Relaxed structures: Ir2Cu3Al5

In Ir2Cu3Al5, a fraction x of the Ir atoms was replaced by Ru. Every composition used one cell of 10 atoms with 2 of these sites, and the atoms and the lattice relaxed.

Ir2Cu3Al5 (C2/m), relaxed in PBEsol:
{"group": "C2/m", "cell": {"a": 11.855, "b": 4.102, "c": 6.989, "beta": 123.61}, "sites": [["Al", "2d", 0, 0.5, 0.5], ["Al", "4i", 0.1235, 0.5, 0.2492], ["Al", "4i", 0.1549, 0, 0.8495], ["Cu", "2a", 0, 0, 0], ["Cu", "4i", 0.249, 0.5, 0.7369], ["Ir", "4i", 0.1058, 0, 0.447]]}

Ir2Cu3Al5 (C2/m), relaxed in HSE06:
{"group": "C2/m", "cell": {"a": 12.028, "b": 4.121, "c": 7.036, "beta": 123.89}, "sites": [["Al", "2d", 0, 0.5, 0.5], ["Al", "4i", 0.1308, 0.5, 0.2683], ["Al", "4i", 0.1555, 0, 0.8481], ["Cu", "2a", 0, 0, 0], ["Cu", "4i", 0.2495, 0.5, 0.7349], ["Ir", "4i", 0.101, 0, 0.4443]]}

Ir2Cu3Al5 (C2/m), relaxed in HSE03:
{"group": "C2/m", "cell": {"a": 12.032, "b": 4.123, "c": 7.041, "beta": 123.9}, "sites": [["Al", "2d", 0, 0.5, 0.5], ["Al", "4i", 0.1305, 0.5, 0.2677], ["Al", "4i", 0.1556, 0, 0.8481], ["Cu", "2a", 0, 0, 0], ["Cu", "4i", 0.2495, 0.5, 0.7352], ["Ir", "4i", 0.1011, 0, 0.4444]]}

RuIrCu3Al5 (Cm), relaxed in PBEsol:
{"group": "Cm", "cell": {"a": 11.657, "b": 4.069, "c": 7.034, "beta": 122.95}, "sites": [["Al", "2a", 0.0004, 0.5, 0.498], ["Al", "2a", 0.1179, 0.5, 0.2423], ["Al", "2a", 0.1534, 0, 0.8464], ["Al", "2a", 0.3494, 0.5, 0.1551], ["Al", "2a", 0.3795, 0, 0.7571], ["Cu", "2a", 0.0005, 0, 0.0003], ["Cu", "2a", 0.2493, 0.5, 0.7442], ["Cu", "2a", 0.25, 0, 0.2558], ["Ir", "2a", 0.389, 0.5, 0.5495], ["Ru", "2a", 0.1106, 0, 0.4512]]}

RuIrCu3Al5 (Cm), relaxed in HSE06:
{"group": "Cm", "cell": {"a": 11.731, "b": 4.085, "c": 7.069, "beta": 122.95}, "sites": [["Al", "2a", 0.0007, 0.5, 0.4985], ["Al", "2a", 0.1198, 0.5, 0.2506], ["Al", "2a", 0.1531, 0, 0.8444], ["Al", "2a", 0.3499, 0.5, 0.1572], ["Al", "2a", 0.3775, 0, 0.7491], ["Cu", "2a", 0.0005, 0, 0.0001], ["Cu", "2a", 0.2495, 0.5, 0.743], ["Cu", "2a", 0.25, 0, 0.2566], ["Ir", "2a", 0.391, 0.5, 0.5495], ["Ru", "2a", 0.108, 0, 0.4508]]}

RuIrCu3Al5 (Cm), relaxed in HSE03:
{"group": "Cm", "cell": {"a": 11.746, "b": 4.088, "c": 7.074, "beta": 122.99}, "sites": [["Al", "2a", 0.1226, 0.5, 0.2511], ["Al", "2a", 0.1502, 0, 0.8429], ["Al", "2a", 0.3468, 0.5, 0.1555], ["Al", "2a", 0.3801, 0, 0.7493], ["Al", "2a", 0.4993, 0, 0.5016], ["Cu", "2a", 0.25, 0.5, 0.7433], ["Cu", "2a", 0.2505, 0, 0.257], ["Cu", "2a", 0.4995, 0.5, 0.9998], ["Ir", "2a", 0.1088, 0, 0.4502], ["Ru", "2a", 0.3921, 0.5, 0.5493]]}

Ru2Cu3Al5 (C2/m), relaxed in r2SCAN:
{"group": "C2/m", "cell": {"a": 11.454, "b": 4.048, "c": 7.136, "beta": 122.41}, "sites": [["Al", "2d", 0, 0.5, 0.5], ["Al", "4i", 0.1138, 0.5, 0.2379], ["Al", "4i", 0.1488, 0, 0.8397], ["Cu", "2a", 0, 0, 0], ["Cu", "4i", 0.2493, 0, 0.2461], ["Ru", "4i", 0.1182, 0, 0.456]]}

Ru2Cu3Al5 (C2/m), relaxed in PBEsol:
{"group": "C2/m", "cell": {"a": 11.423, "b": 4.041, "c": 7.106, "beta": 122.26}, "sites": [["Al", "2d", 0, 0.5, 0.5], ["Al", "4i", 0.1139, 0.5, 0.2369], ["Al", "4i", 0.1487, 0, 0.8407], ["Cu", "2a", 0, 0, 0], ["Cu", "4i", 0.2497, 0, 0.2476], ["Ru", "4i", 0.1183, 0, 0.4565]]}

Ru2Cu3Al5 (C2/m), relaxed in HSE06:
{"group": "C2/m", "cell": {"a": 11.44, "b": 4.055, "c": 7.159, "beta": 122.24}, "sites": [["Al", "2d", 0, 0.5, 0.5], ["Al", "4i", 0.1143, 0.5, 0.2429], ["Al", "4i", 0.1476, 0, 0.8373], ["Cu", "2a", 0, 0, 0], ["Cu", "4i", 0.2495, 0, 0.2472], ["Ru", "4i", 0.1178, 0, 0.4568]]}

Ru2Cu3Al5 (C2/m), relaxed in HSE03:
{"group": "C2/m", "cell": {"a": 11.466, "b": 4.056, "c": 7.158, "beta": 122.25}, "sites": [["Al", "2d", 0, 0.5, 0.5], ["Al", "4i", 0.1147, 0.5, 0.2431], ["Al", "4i", 0.1476, 0, 0.8375], ["Cu", "2a", 0, 0, 0], ["Cu", "4i", 0.2496, 0, 0.2473], ["Ru", "4i", 0.1174, 0, 0.4567]]}
